Relaxed structures: Ti8Al4CN3

The amount of O in Ti8Al4CN3 was varied, by putting it in place of one N atom (site 2 of 2) in cells of 48 and 32 atoms. In each cell the atoms and the lattice relaxed.

O substituting for N (site 2 of 2) in Ti8Al4CN3 (P-3m1), 11.1% O, relaxed in r2SCAN (VASP):
{"group": "P31m", "cell": {"a": 5.191, "c": 27.287}, "sites": [["Al", "3c", 0, 0.3334, 0.1244], ["Al", "3c", 0, 0.3336, 0.6264], ["Al", "3c", 0, 0.6665, 0.8758], ["Al", "3c", 0, 0.6667, 0.3734], ["C", "1a", 0, 0, 0.4998], ["C", "2b", "1/3", "2/3", 0.4998], ["N", "1a", 0, 0, 0.0002], ["N", "1a", 0, 0, 0.249], ["N", "2b", "1/3", "2/3", 0.0002], ["N", "2b", "1/3", "2/3", 0.249], ["N", "2b", "1/3", "2/3", 0.751], ["O", "1a", 0, 0, 0.751], ["Ti", "3c", 0, 0.3333, 0.2913], ["Ti", "3c", 0, 0.3333, 0.4571], ["Ti", "3c", 0, 0.3334, 0.9575], ["Ti", "3c", 0, 0.3378, 0.7947], ["Ti", "3c", 0, 0.6624, 0.7077], ["Ti", "3c", 0, 0.6666, 0.5427], ["Ti", "3c", 0, 0.6667, 0.2061], ["Ti", "3c", 0, 0.6667, 0.0429]]}

O substituting for N (site 2 of 2) in Ti8Al4CN3 (P-3m1), 11.1% O, relaxed in PBEsol (Quantum ESPRESSO):
{"group": "P31m", "cell": {"a": 5.163, "c": 27.095}, "sites": [["Al", "3c", 0, 0.3333, 0.1244], ["Al", "3c", 0, 0.3336, 0.6265], ["Al", "3c", 0, 0.6665, 0.8757], ["Al", "3c", 0, 0.6667, 0.3735], ["C", "1a", 0, 0, 0.4999], ["C", "2b", "1/3", "2/3", 0.4999], ["N", "1a", 0, 0, 0.0001], ["N", "1a", 0, 0, 0.2489], ["N", "2b", "1/3", "2/3", 0.0001], ["N", "2b", "1/3", "2/3", 0.2489], ["N", "2b", "1/3", "2/3", 0.7511], ["O", "1a", 0, 0, 0.7511], ["Ti", "3c", 0, 0.3333, 0.2909], ["Ti", "3c", 0, 0.3333, 0.4573], ["Ti", "3c", 0, 0.3333, 0.9578], ["Ti", "3c", 0, 0.3374, 0.7942], ["Ti", "3c", 0, 0.6627, 0.7083], ["Ti", "3c", 0, 0.6667, 0.2065], ["Ti", "3c", 0, 0.6667, 0.5426], ["Ti", "3c", 0, 0.6667, 0.0424]]}

O substituting for N (site 2 of 2) in Ti8Al4CN3 (P-3m1), 16.7% O, relaxed in r2SCAN (VASP):
32
Lattice="2.5926 0 -1.4968 -2.5926 0 -1.4968 0 54.6866 0" pbc="T T T"
Ti -0.864 1.157 -1.497
Al 0.864 3.387 -1.497
Ti -0.864 5.62 -1.497
Ti 0.864 7.95 -1.497
Al -0.864 10.192 -1.497
Ti 0.864 12.476 -1.497
Ti -0.864 14.817 -1.497
Al 0.864 17.101 -1.497
Ti -0.864 19.277 -1.497
Ti 0.864 21.799 -1.497
Al -0.864 23.97 -1.497
Ti 0.864 26.207 -1.497
Ti -0.864 28.537 -1.497
Al 0.864 30.767 -1.497
Ti -0.864 32.999 -1.497
Ti 0.864 35.328 -1.497
Al -0.864 37.571 -1.497
Ti 0.864 39.853 -1.497
Ti -0.864 42.194 -1.497
Al 0.864 44.476 -1.497
Ti -0.864 46.719 -1.497
Ti 0.864 49.049 -1.497
Al -0.864 51.282 -1.497
Ti 0.864 53.512 -1.497
N 0 6.791 0
C 0 13.644 0
O 0 20.534 0
N 0 27.372 0
N 0 34.17 0
C 0 41.023 0
N 0 47.878 0
N 0 54.678 0

O substituting for N (site 2 of 2) in Ti8Al4CN3 (P-3m1), 16.7% O, relaxed in PBEsol (Quantum ESPRESSO):
32
Lattice="2.5796 0 -1.4894 -2.5796 0 -1.4894 0 54.2615 0" pbc="T T T"
Ti -0.86 1.143 -1.489
Al 0.86 3.373 -1.489
Ti -0.86 5.602 -1.489
Ti 0.86 7.891 -1.489
Al -0.86 10.129 -1.489
Ti 0.86 12.402 -1.489
Ti -0.86 14.717 -1.489
Al 0.86 16.987 -1.489
Ti -0.86 19.166 -1.489
Ti 0.86 21.587 -1.489
Al -0.86 23.76 -1.489
Ti 0.86 25.99 -1.489
Ti -0.86 28.284 -1.489
Al 0.86 30.512 -1.489
Ti -0.86 32.743 -1.489
Ti 0.86 35.03 -1.489
Al -0.86 37.271 -1.489
Ti 0.86 39.541 -1.489
Ti -0.86 41.857 -1.489
Al 0.86 44.128 -1.489
Ti -0.86 46.368 -1.489
Ti 0.86 48.657 -1.489
Al -0.86 50.886 -1.489
Ti 0.86 53.115 -1.489
N 0 -0.001 0
N 0 6.752 0
C 0 13.558 0
O 0 20.371 0
N 0 27.139 0
N 0 33.892 0
C 0 40.699 0
N 0 47.507 0
